Relaxed structures: Pt2Si

In Pt2Si, one Pt atom in 18 (11-fold site) was replaced by Pd, Ag or Au. All runs used one cell of 27 atoms, in which the atoms and the lattice relaxed.

Pd substituting for Pt (11-fold site) in Pt2Si (P31m), 1 in 18, relaxed in PBEsol:
27
Lattice="6.4392 0 3.5631 -3.2189 5.6299 3.562 -3.2189 -5.6299 3.562" pbc="T T T"
Si 0.04 0 1.778
Pt -0.89 -1.541 3.539
Pt -0.89 1.541 3.539
Pt 1.756 0 3.62
Si 3.208 -1.892 3.655
Si 3.208 1.892 3.655
Pt -2.47 0 5.337
Pt 3.989 0 5.317
Pt -1.861 -3.525 5.352
Pt 1.182 -2.196 5.358
Si -0.02 0 5.355
Pt 1.182 2.196 5.358
Pt -1.861 3.525 5.352
Pt 2.353 -4.079 7.122
Si -3.238 -1.89 7.056
Si 3.213 -1.881 7.097
Pt -4.676 0 7.092
Pt 1.776 0 7.101
Si -3.238 1.89 7.056
Si 3.213 1.881 7.097
Pt 2.353 4.079 7.122
Pt -0.914 -1.528 7.15
Pt -0.914 1.528 7.15
Pt 1.251 -2.154 8.886
Pd -2.513 0 8.936
Si -0.029 0 8.902
Pt 1.251 2.154 8.886

Ag substituting for Pt (11-fold site) in Pt2Si (P31m), 1 in 18, relaxed in PBEsol:
27
Lattice="6.4256 0 3.5977 -3.2054 5.6353 3.5844 -3.2054 -5.6353 3.5844" pbc="T T T"
Si 0.068 0 1.79
Pt -0.892 -1.525 3.559
Pt -0.892 1.525 3.559
Pt 1.75 0 3.675
Si 3.173 -1.93 3.809
Si 3.173 1.93 3.809
Pt -1.788 -3.543 5.403
Pt 1.148 -2.23 5.401
Pt -2.464 0 5.367
Si -0.024 0 5.395
Pt 3.988 0 5.355
Pt 1.148 2.23 5.401
Pt -1.788 3.543 5.403
Si -3.214 -1.933 6.984
Si -3.214 1.933 6.984
Si 3.203 -1.894 7.113
Pt -4.631 0 7.148
Pt 1.786 0 7.133
Si 3.203 1.894 7.113
Pt 2.351 -4.098 7.173
Pt -0.91 -1.491 7.227
Pt -0.91 1.491 7.227
Pt 2.351 4.098 7.173
Pt 1.271 -2.152 8.949
Pt 1.271 2.152 8.949
Ag -2.556 0 9.017
Si 0.048 0 8.978
